Relaxed structures from a DFT study of interstitial K in GaAs (F-43m)

They can include metastable forms and reference structures, such as a clean host or a free molecule. Learned potentials proposed many of the starting structures, and made any amorphous part.

A periodic cell (As27Ga27K, charge +1), relaxed in r2SCAN:
55
Lattice="-8.502 0 8.502 0 8.502 8.502 -8.502 8.502 0" pbc="T T T"
Ga -2.805 2.805 0.029
Ga -5.663 5.667 0.035
Ga -8.489 8.48 0.014
Ga -5.651 2.826 2.849
Ga -8.467 5.666 2.832
Ga -2.818 5.654 2.848
Ga -11.307 8.511 2.832
Ga -5.663 8.469 2.836
Ga -8.503 11.303 2.835
As -4.235 4.24 4.265
As -7.065 7.065 4.263
As -9.909 9.911 4.265
Ga -8.482 8.492 5.639
Ga -8.474 2.806 5.692
Ga -5.653 5.655 5.68
Ga -14.174 8.51 5.695
Ga -2.806 8.468 5.695
Ga -11.326 11.324 5.679
Ga -8.511 14.166 5.697
Ga -11.187 5.809 5.816
Ga -5.78 11.199 5.813
As -7.066 4.233 7.092
As -4.235 7.065 7.095
As -12.742 9.909 7.093
As -9.907 12.733 7.093
As -9.822 7.15 7.179
As -7.135 9.84 7.166
Ga -8.488 5.601 8.514
Ga -11.362 8.492 8.517
Ga -5.609 8.493 8.512
Ga -14.173 11.305 8.496
Ga -8.486 11.358 8.518
Ga -11.307 14.163 8.49
As -7.152 7.151 9.85
As -12.744 12.74 9.847
As -9.907 4.231 9.939
As -12.736 7.067 9.939
As -9.839 9.839 9.868
As -15.574 9.896 9.93
As -4.234 9.913 9.938
As -7.063 12.74 9.937
As -9.907 15.568 9.932
Ga -5.797 5.797 11.211
Ga -11.196 11.201 11.216
Ga -8.49 8.493 11.392
As -9.907 7.067 12.768
As -12.735 9.827 12.768
As -7.065 9.914 12.767
As -15.656 12.737 12.768
As -9.825 12.743 12.769
K -12.74 12.754 12.766
As -12.741 15.663 12.764
As -9.901 9.899 15.603
As -15.572 15.569 15.602
As -12.731 12.742 15.682

A periodic cell (As64Ga64K, charge +1), relaxed in r2SCAN:
129
Lattice="-11.336 0 11.336 0 11.336 11.336 -11.336 11.336 0" pbc="T T T"
Ga -5.656 5.655 0.031
Ga -8.518 8.517 0.033
Ga -5.66 2.833 2.831
Ga -8.503 5.668 2.842
Ga -2.834 5.658 2.833
Ga -11.338 8.51 2.833
Ga -5.669 8.502 2.841
Ga -8.512 11.336 2.833
Ga -11.334 14.171 2.837
As -4.251 4.249 4.248
As -9.921 9.92 4.249
As -12.754 12.751 4.245
As -7.086 7.084 4.253
Ga -5.657 0.033 5.653
Ga -8.504 2.842 5.667
Ga -2.834 2.833 5.658
Ga -11.329 5.668 5.667
Ga -5.667 5.665 5.665
Ga -0.034 5.655 5.653
Ga -14.138 8.517 5.653
Ga -8.505 8.503 5.665
Ga -2.844 8.501 5.668
Ga -11.337 11.337 5.659
Ga -5.669 11.326 5.667
Ga -8.518 14.138 5.653
As -7.086 4.253 7.084
As -9.916 7.085 7.084
As -4.255 7.084 7.085
As -12.739 9.925 7.084
As -7.085 9.915 7.084
As -9.923 12.738 7.085
As -15.583 12.766 7.082
As -12.769 15.583 7.084
Ga -8.518 0.034 8.515
Ga -11.34 2.833 8.51
Ga -5.67 2.84 8.5
Ga -14.14 5.654 8.515
Ga -8.505 5.665 8.503
Ga -2.844 5.667 8.502
Ga -11.329 8.502 8.5
Ga -5.667 8.503 8.503
Ga -0.034 8.516 8.515
Ga -8.503 11.326 8.502
Ga -2.835 11.336 8.51
Ga -14.141 11.367 8.477
Ga -11.366 14.141 8.476
Ga -5.656 14.139 8.515
Ga -16.855 8.651 8.651
Ga -8.653 16.854 8.652
As -9.922 4.249 9.919
As -12.74 7.085 9.922
As -7.086 7.084 9.914
As -9.925 9.922 9.921
As -4.251 9.92 9.919
As -7.086 12.738 9.921
As -18.422 12.768 9.923
As -12.752 12.754 9.92
As -15.586 15.582 9.92
As -12.768 18.421 9.921
As -15.491 10.017 10.016
As -10.019 15.489 10.018
Ga -8.513 2.833 11.337
Ga -11.339 5.658 11.335
Ga -5.669 5.668 11.326
Ga -8.504 8.502 11.326
Ga -2.835 8.509 11.336
Ga -11.337 11.335 11.335
Ga -5.661 11.336 11.335
Ga -14.172 14.172 11.333
Ga -2.838 14.172 11.332
Ga -11.334 22.667 11.333
Ga -14.143 8.477 11.364
Ga -17.029 11.367 11.366
Ga -8.477 14.141 11.364
Ga -11.367 17.029 11.365
As -9.925 7.084 12.736
As -7.087 9.923 12.736
As -18.422 15.583 12.736
As -15.586 18.422 12.739
As -12.753 4.243 12.753
As -15.583 7.084 12.767
As -18.422 9.924 12.767
As -12.755 9.92 12.752
As -21.262 12.752 12.753
As -15.586 12.755 12.752
As -9.922 12.753 12.75
As -4.246 12.751 12.751
As -12.753 15.583 12.752
As -7.085 15.583 12.766
As -9.924 18.421 12.767
As -12.754 21.259 12.752
Ga -8.518 5.654 14.136
Ga -11.366 8.478 14.139
Ga -5.657 8.517 14.138
Ga -8.479 11.366 14.139
Ga -17.031 14.141 14.14
Ga -14.141 17.029 14.138
Ga -14.173 11.335 14.169
Ga -11.335 14.17 14.17
Ga -14.174 22.667 14.172
As -10.018 10.017 15.489
As -15.489 15.488 15.486
As -18.421 18.419 15.502
As -12.769 7.085 15.581
As -15.583 9.922 15.582
As -18.422 12.738 15.583
As -12.756 12.754 15.583
As -7.086 12.768 15.581
As -21.252 15.592 15.59
As -9.924 15.584 15.583
As -12.74 18.421 15.581
As -15.592 21.251 15.591
Ga -8.652 8.651 16.853
Ga -16.855 16.853 16.853
Ga -11.368 11.367 17.027
Ga -14.143 14.141 17.029
As -12.769 9.923 18.42
As -15.585 12.738 18.421
As -9.926 12.768 18.42
As -18.423 15.503 18.419
As -12.74 15.583 18.42
As -21.34 18.421 18.42
K -18.422 18.421 18.42
As -15.503 18.421 18.418
As -18.422 21.341 18.421
As -21.252 21.251 21.249
As -12.754 12.751 21.26
As -15.592 15.591 21.25
As -18.424 18.422 21.339

A periodic cell (As27Ga27K, charge +1), relaxed in HSE06:
55
Lattice="-8.502 0 8.502 0 8.502 8.502 -8.502 8.502 0" pbc="T T T"
Ga -2.807 2.806 0.026
Ga -5.664 5.663 0.031
Ga -8.488 8.481 0.013
Ga -8.47 5.663 2.836
Ga -2.82 5.654 2.848
Ga -11.308 8.505 2.834
Ga -5.663 8.472 2.838
Ga -8.499 11.306 2.837
Ga -5.651 2.825 2.85
As -4.236 4.242 4.264
As -7.064 7.065 4.261
As -9.912 9.914 4.261
Ga -8.485 8.493 5.633
Ga -8.477 2.806 5.692
Ga -5.653 5.654 5.68
Ga -14.169 8.505 5.694
Ga -2.808 8.472 5.692
Ga -11.326 11.327 5.677
Ga -8.504 14.164 5.694
Ga -11.183 5.806 5.82
Ga -5.784 11.194 5.815
As -7.063 4.229 7.09
As -4.232 7.064 7.093
As -12.743 9.914 7.09
As -9.911 12.741 7.092
As -9.817 7.156 7.185
As -7.142 9.832 7.172
Ga -8.489 5.595 8.514
Ga -11.37 8.492 8.517
Ga -5.603 8.492 8.513
Ga -14.168 11.306 8.501
Ga -8.487 11.365 8.515
Ga -11.31 14.164 8.498
As -7.16 7.16 9.842
As -9.91 4.229 9.942
As -12.741 7.065 9.939
As -9.831 9.832 9.86
As -15.573 9.899 9.931
As -4.231 9.915 9.941
As -12.743 12.74 9.861
As -7.063 12.742 9.939
As -9.905 15.569 9.933
Ga -5.798 5.803 11.205
Ga -11.191 11.195 11.214
Ga -8.49 8.493 11.399
As -9.909 7.064 12.771
As -12.737 9.838 12.768
As -7.062 9.915 12.771
As -15.642 12.739 12.764
As -9.836 12.741 12.77
K -12.74 12.752 12.765
As -12.739 15.65 12.765
As -9.902 9.9 15.603
As -15.571 15.57 15.601
As -12.733 12.741 15.672

A periodic cell (As27Ga27K, net moment 1 μB), relaxed in HSE06:
55
Lattice="-8.502 0 8.502 0 8.502 8.502 -8.502 8.502 0" pbc="T T T"
Ga -2.813 2.815 0.025
Ga -5.661 5.659 0.037
Ga -8.487 8.488 0.014
Ga -5.65 2.818 2.85
Ga -8.464 5.66 2.837
Ga -11.308 8.509 2.835
Ga -5.653 8.476 2.847
Ga -8.497 11.311 2.846
Ga -2.814 5.652 2.852
As -4.237 4.237 4.264
As -7.063 7.066 4.262
As -9.909 9.91 4.261
Ga -8.483 8.491 5.643
Ga -8.478 2.815 5.685
Ga -5.649 5.653 5.686
Ga -14.169 8.508 5.693
Ga -2.81 8.473 5.689
Ga -11.321 11.319 5.683
Ga -8.508 14.158 5.702
Ga -11.186 5.809 5.817
Ga -5.786 11.181 5.826
As -7.066 4.23 7.09
As -4.224 7.067 7.09
As -12.744 9.909 7.094
As -9.906 12.732 7.096
As -9.822 7.157 7.181
As -7.147 9.825 7.177
Ga -8.487 5.602 8.517
Ga -11.361 8.49 8.518
Ga -5.601 8.483 8.514
Ga -14.159 11.312 8.504
Ga -8.486 11.343 8.517
Ga -11.302 14.157 8.493
As -7.17 7.173 9.833
As -12.732 12.747 9.847
As -9.911 4.229 9.939
As -12.74 7.066 9.94
As -9.827 9.825 9.856
As -15.57 9.903 9.934
As -4.231 9.916 9.932
As -7.067 12.735 9.935
As -9.902 15.572 9.932
Ga -5.808 5.802 11.199
Ga -11.184 11.183 11.21
Ga -8.489 8.482 11.4
As -9.913 7.067 12.779
As -12.736 9.85 12.767
As -7.071 9.915 12.77
As -15.658 12.744 12.777
As -9.839 12.746 12.758
K -12.749 12.753 12.758
As -12.747 15.667 12.756
As -9.905 9.908 15.599
As -15.572 15.572 15.604
As -12.743 12.747 15.667

A periodic cell (As27Ga27K, charge +1), relaxed in DD-RSH-CAM:
55
Lattice="-8.502 0 8.502 0 8.502 8.502 -8.502 8.502 0" pbc="T T T"
Ga -2.807 2.806 0.025
Ga -5.663 5.663 0.031
Ga -8.488 8.48 0.013
Ga -8.471 5.663 2.836
Ga -2.819 5.654 2.848
Ga -11.308 8.504 2.834
Ga -5.663 8.473 2.838
Ga -8.498 11.306 2.837
Ga -5.65 2.826 2.85
As -4.236 4.243 4.264
As -7.064 7.065 4.261
As -9.913 9.915 4.261
Ga -8.485 8.493 5.631
Ga -8.478 2.806 5.691
Ga -5.653 5.654 5.68
Ga -14.169 8.504 5.694
Ga -2.808 8.473 5.692
Ga -11.326 11.327 5.677
Ga -8.503 14.163 5.694
Ga -11.183 5.806 5.82
Ga -5.784 11.194 5.815
As -7.062 4.228 7.089
As -4.231 7.064 7.092
As -12.743 9.915 7.089
As -9.911 12.741 7.091
As -9.814 7.159 7.188
As -7.143 9.83 7.174
Ga -8.489 5.591 8.514
Ga -11.372 8.492 8.517
Ga -5.6 8.492 8.513
Ga -14.168 11.306 8.502
Ga -8.487 11.366 8.515
Ga -11.31 14.163 8.499
As -7.163 7.162 9.839
As -9.911 4.228 9.942
As -12.741 7.065 9.94
As -9.83 9.83 9.858
As -15.573 9.898 9.931
As -4.231 9.915 9.942
As -12.744 12.74 9.865
As -7.063 12.742 9.939
As -9.905 15.569 9.933
Ga -5.799 5.804 11.205
Ga -11.192 11.195 11.214
Ga -8.49 8.493 11.401
As -9.909 7.064 12.772
As -12.737 9.842 12.768
As -7.062 9.916 12.771
As -15.638 12.739 12.764
As -9.84 12.742 12.769
K -12.74 12.753 12.765
As -12.74 15.647 12.765
As -9.902 9.9 15.603
As -15.571 15.57 15.601
As -12.732 12.741 15.668

A periodic cell (As27Ga27K, net moment 1 μB), relaxed in DD-RSH-CAM:
55
Lattice="-8.502 0 8.502 0 8.502 8.502 -8.502 8.502 0" pbc="T T T"
Ga -2.811 2.814 0.021
Ga -5.66 5.662 0.031
Ga -8.487 8.49 0.013
Ga -5.651 2.822 2.848
Ga -8.469 5.663 2.838
Ga -11.311 8.507 2.834
Ga -8.493 11.313 2.848
Ga -2.813 5.654 2.854
Ga -5.648 8.482 2.853
As -4.235 4.238 4.266
As -7.061 7.066 4.261
As -9.908 9.909 4.262
Ga -8.48 8.49 5.642
Ga -8.481 2.815 5.686
Ga -5.648 5.655 5.688
Ga -14.169 8.506 5.689
Ga -2.815 8.475 5.684
Ga -11.32 11.321 5.684
Ga -8.507 14.156 5.704
Ga -11.19 5.81 5.812
Ga -5.793 11.177 5.826
As -7.065 4.228 7.092
As -4.216 7.066 7.087
As -12.744 9.909 7.095
As -9.905 12.734 7.097
As -9.818 7.153 7.185
As -7.148 9.824 7.187
Ga -8.485 5.597 8.52
Ga -11.363 8.489 8.522
Ga -5.595 8.474 8.509
Ga -14.158 11.313 8.509
Ga -8.486 11.346 8.516
Ga -11.301 14.155 8.494
As -7.173 7.18 9.83
As -12.728 12.753 9.849
As -9.909 4.226 9.94
As -12.742 7.065 9.943
As -9.817 9.825 9.854
As -15.569 9.902 9.937
As -4.232 9.918 9.931
As -7.067 12.741 9.934
As -9.903 15.575 9.93
Ga -5.817 5.791 11.19
Ga -11.183 11.179 11.202
Ga -8.494 8.474 11.406
As -9.915 7.066 12.786
As -12.733 9.868 12.768
As -7.072 9.917 12.769
K -12.754 12.747 12.752
As -9.845 12.747 12.761
As -15.656 12.75 12.782
As -12.752 15.654 12.751
As -9.906 9.905 15.597
As -15.573 15.575 15.603
As -12.738 12.749 15.662
